Trigonal CrWO3 from first principles

The starting structure is a calculated one from the Open Quantum Materials Database.

Structure relaxed by r2SCAN in the program VASP. Also run on that structure: PBEsol+SOC (VASP). Relaxed separately: PBEsol (GPAW) and the machine-learned potential PET-OMat-S.

Computing times, on virtual CPUs of a shared Intel Xeon server
Method | k-points | One run
r2SCAN (VASP) | 7×7×7 | not given
r2SCAN (GPAW) | 7×7×7 | 11 min on 8 CPUs
PBEsol (GPAW) | 7×7×7 | 3.3 min on 8 CPUs
PBEsol+SOC (VASP) | 7×7×7 | not given
v2-sregTM (VASP) | 7×7×7 | not given
SCAN (VASP) | 7×7×7 | not given
PET-OMat-S | n/a | under 1 s on 1 CPU
PBEsol+DMFT (w2dynamics) | 8×8×8 | not given
One run is the wall time to compute the 10-atom cell from scratch, at fixed geometry with those k-points, plus any analysis of its bands, orbitals and charges, which differs between methods. DMFT's k-points and times are for primitive cells, which can have fewer atoms, and one run covers its bands and all the iterations of its loop.

A machine-learned potential finds that this structure, once disturbed, distorts and gains at least 73 meV per atom. r2SCAN tends to overstate a metal's moments. r2SCAN often misses the gap of magnetic compounds like this one. The density of states is a broadened average over interpolated bands, and can be 20% or more from the value at the Fermi level itself. The spins were started parallel, and another order may lie lower.

The crystal is trigonal (R-3c). Its primitive cell in POSCAR format:
CrWO3
1.0
2.6252 1.5156 4.7228
-2.6252 1.5156 4.7228
0 -3.0313 4.7228
O Cr W
6 2 2
Direct
0.1501 0.3499 0.75
0.8499 0.6501 0.25
0.75 0.1501 0.3499
0.25 0.8499 0.6501
0.3499 0.75 0.1501
0.6501 0.25 0.8499
0.75 0.75 0.75
0.25 0.25 0.25
0.5 0.5 0.5
0 0 0

Property | r2SCAN | PBEsol | PBEsol+SOC | PET-OMat-S
Formation energy (eV/atom) | −1.693 | n/a | n/a | n/a
Spin moment per atom (μB) | 0.94 | 0.78 | 0.85 | n/a
Volume per atom (Å³) | 11.27 | 11.02 | n/a | 12.22
Density of states at E_F (states/eV per atom) | 0.55 | 0.58 | 0.68 | n/a

It has no band gap in r2SCAN, and the states at the Fermi level are mainly W d and Cr d. Dynamical mean-field theory (PBEsol+DMFT in w2dynamics; U = 5.7 eV and J = 0.7 eV on Cr d; a static U of 8 eV on O p) describes the paramagnet at 600 K. Such results depend on U and J, and some true Mott insulators stay metals. The paramagnet is a metal whose carriers scatter off the localised d electrons of Cr, so no mass enhancement is given. It has unscreened d moments of up to 4.8 μB.

At 0 K, PET-OMat-S finds it unstable, with imaginary vibration at the zone centre (down to 203i cm⁻¹).